Relaxed structures: TiTaVN3

In TiTaVN3, every Ta atom was replaced by Mo or W. Each began in the structure of TiTaVN3, and the atoms and the lattice relaxed within its symmetry.

TiTaVN3 (Imm2), unstable to distortion according to a learned potential, relaxed in PBEsol (VASP):
{"group": "Imm2", "cell": {"a": 2.988, "b": 4.235, "c": 9.01}, "sites": [["N", "2a", 0, 0, 0.0005], ["N", "2a", 0, 0, 0.3283], ["N", "2a", 0, 0, 0.67], ["Ta", "2b", 0, 0.5, 0.9959], ["Ti", "2b", 0, 0.5, 0.6726], ["V", "2b", 0, 0.5, 0.3326]]}

TiTaVN3 (Imm2), unstable to distortion according to a learned potential, relaxed in LAK (VASP):
{"group": "Imm2", "cell": {"a": 3.038, "b": 4.284, "c": 9.18}, "sites": [["N", "2a", 0, 0, 0.004], ["N", "2a", 0, 0, 0.3279], ["N", "2a", 0, 0, 0.6648], ["Ta", "2b", 0, 0.5, 0.992], ["Ti", "2b", 0, 0.5, 0.6757], ["V", "2b", 0, 0.5, 0.3357]]}

TiTaVN3 (Imm2), unstable to distortion according to a learned potential, relaxed in AM05 (SIESTA):
{"group": "Imm2", "cell": {"a": 2.988, "b": 4.236, "c": 9.012}, "sites": [["N", "2a", 0, 0, 0.0005], ["N", "2a", 0, 0, 0.3284], ["N", "2a", 0, 0, 0.6697], ["Ta", "2b", 0, 0.5, 0.9958], ["Ti", "2b", 0, 0.5, 0.6726], ["V", "2b", 0, 0.5, 0.333]]}

TiMoVN3 (Imm2), unstable to distortion according to a learned potential, relaxed in PBEsol (VASP):
{"group": "Imm2", "cell": {"a": 2.932, "b": 4.193, "c": 9.013}, "sites": [["Mo", "2b", 0, 0.5, 0.9937], ["N", "2a", 0, 0, 0.0002], ["N", "2a", 0, 0, 0.3225], ["N", "2a", 0, 0, 0.6745], ["Ti", "2b", 0, 0.5, 0.6627], ["V", "2b", 0, 0.5, 0.3465]]}

TiMoVN3 (Imm2), unstable to distortion according to a learned potential, relaxed in AM05 (SIESTA):
{"group": "Imm2", "cell": {"a": 2.933, "b": 4.198, "c": 9.029}, "sites": [["Mo", "2b", 0, 0.5, 0.9935], ["N", "2a", 0, 0, 0.0003], ["N", "2a", 0, 0, 0.3222], ["N", "2a", 0, 0, 0.6748], ["Ti", "2b", 0, 0.5, 0.6621], ["V", "2b", 0, 0.5, 0.3471]]}

TiWVN3 (Imm2), unstable to distortion according to a learned potential, relaxed in PBEsol (VASP):
{"group": "Imm2", "cell": {"a": 2.945, "b": 4.193, "c": 9.026}, "sites": [["N", "2a", 0, 0, 0.0003], ["N", "2a", 0, 0, 0.3235], ["N", "2a", 0, 0, 0.6709], ["Ti", "2b", 0, 0.5, 0.6653], ["V", "2b", 0, 0.5, 0.346], ["W", "2b", 0, 0.5, 0.994]]}

TiWVN3 (Imm2), unstable to distortion according to a learned potential, relaxed in LAK (VASP):
{"group": "Imm2", "cell": {"a": 2.989, "b": 4.226, "c": 9.262}, "sites": [["N", "2a", 0, 0, 0.0063], ["N", "2a", 0, 0, 0.3199], ["N", "2a", 0, 0, 0.6668], ["Ti", "2b", 0, 0.5, 0.667], ["V", "2b", 0, 0.5, 0.3517], ["W", "2b", 0, 0.5, 0.9884]]}

TiWVN3 (Imm2), unstable to distortion according to a learned potential, relaxed in AM05 (SIESTA):
{"group": "Imm2", "cell": {"a": 2.943, "b": 4.195, "c": 9.049}, "sites": [["N", "2a", 0, 0, 0.0005], ["N", "2a", 0, 0, 0.323], ["N", "2a", 0, 0, 0.6711], ["Ti", "2b", 0, 0.5, 0.6648], ["V", "2b", 0, 0.5, 0.347], ["W", "2b", 0, 0.5, 0.9937]]}
